Relaxed structures: Cu2SnS3

Films of Cu2SnS3 with (010) faces were cut to different thicknesses. Each has the bulk's composition, and bare surfaces. The in-plane lattice was held at the bulk's, and all atoms relaxed.

The (010) surface of Cu2SnS3 (Cc), 5.7 Å film, relaxed in PBEsol (Quantum ESPRESSO):
12
Lattice="6.6178 0 0 -2.2232 6.2076 0 0 0 16.8513" pbc="T T F"
S 0.07 2.38 6.307
S 2.098 5.311 6.421
Sn 6.354 0.158 7.098
Cu 2.002 3.188 7.05
S 3.469 2.036 8.322
Cu -0.947 2.772 8.351
S -0.952 5.14 8.529
Cu 1.251 5.876 8.5
Cu 6.423 0.085 9.801
Sn 1.933 3.262 9.754
S -0.099 2.207 10.43
S 2.268 5.484 10.545

The (010) surface of Cu2SnS3 (Cc), 11.4 Å film, relaxed in PBEsol (Quantum ESPRESSO):
24
Lattice="6.6178 0 0 -2.2232 6.2076 0 0 0 22.5604" pbc="T T F"
S -0.037 2.381 6.495
S 2.038 5.324 6.515
Sn 4.33 6.149 6.612
Cu 1.89 3.222 7.116
S 3.431 2.127 8.289
Cu 5.51 3.033 8.355
Cu 1.071 6.064 8.406
S -1.044 5.285 8.573
S -0.052 2.125 10.223
Sn 2.28 3.066 10.213
S 2.216 5.494 10.319
Cu 4.407 6.045 10.361
S -1.093 5.494 12.242
Cu 1.098 6.045 12.199
S 3.257 2.125 12.337
Sn -1.028 3.066 12.347
S 2.264 5.285 13.987
Cu 2.201 3.033 14.206
Cu 4.38 6.064 14.154
S 0.122 2.127 14.272
Cu 5.199 3.222 15.444
Sn 1.021 6.149 15.949
S -1.271 5.324 16.045
S 3.272 2.381 16.065

The (010) surface of Cu2SnS3 (Cc), 17.1 Å film, relaxed in PBEsol (Quantum ESPRESSO):
36
Lattice="6.6178 0 0 -2.2232 6.2076 0 0 0 28.2695" pbc="T T F"
S 2.032 5.233 6.336
S -0.039 2.34 6.413
Cu 1.87 3.182 7.09
Sn 6.193 0.12 7.192
S 3.418 2.159 8.312
Cu -1.071 3.006 8.326
Cu 1.229 6.082 8.29
S -0.949 5.272 8.53
S -0.054 2.148 10.239
Sn 2.282 3.075 10.244
S 2.178 5.493 10.31
Cu 4.398 6.047 10.258
S -1.137 5.504 12.216
Cu 1.067 6.065 12.202
Sn -1.046 3.089 12.349
S 3.244 2.136 12.368
S 2.263 5.287 13.978
Cu 4.368 6.13 14.085
Cu 2.171 3.026 14.184
S 0.066 2.183 14.291
S -1.176 5.24 15.902
Sn 1.151 6.193 15.92
S 3.284 2.4 16.054
Cu 5.487 2.961 16.067
S -0.019 2.389 17.959
Cu 2.201 2.943 18.011
S 2.144 5.252 18.03
Sn -2.139 6.178 18.026
S 3.472 2.169 19.739
Cu 1.126 6.109 19.943
Cu -0.968 2.979 19.979
S -1.002 5.263 19.958
Sn 1.772 3.224 21.077
Cu 6.29 0.078 21.18
S -0.165 2.13 21.933
S 2.158 5.444 21.856
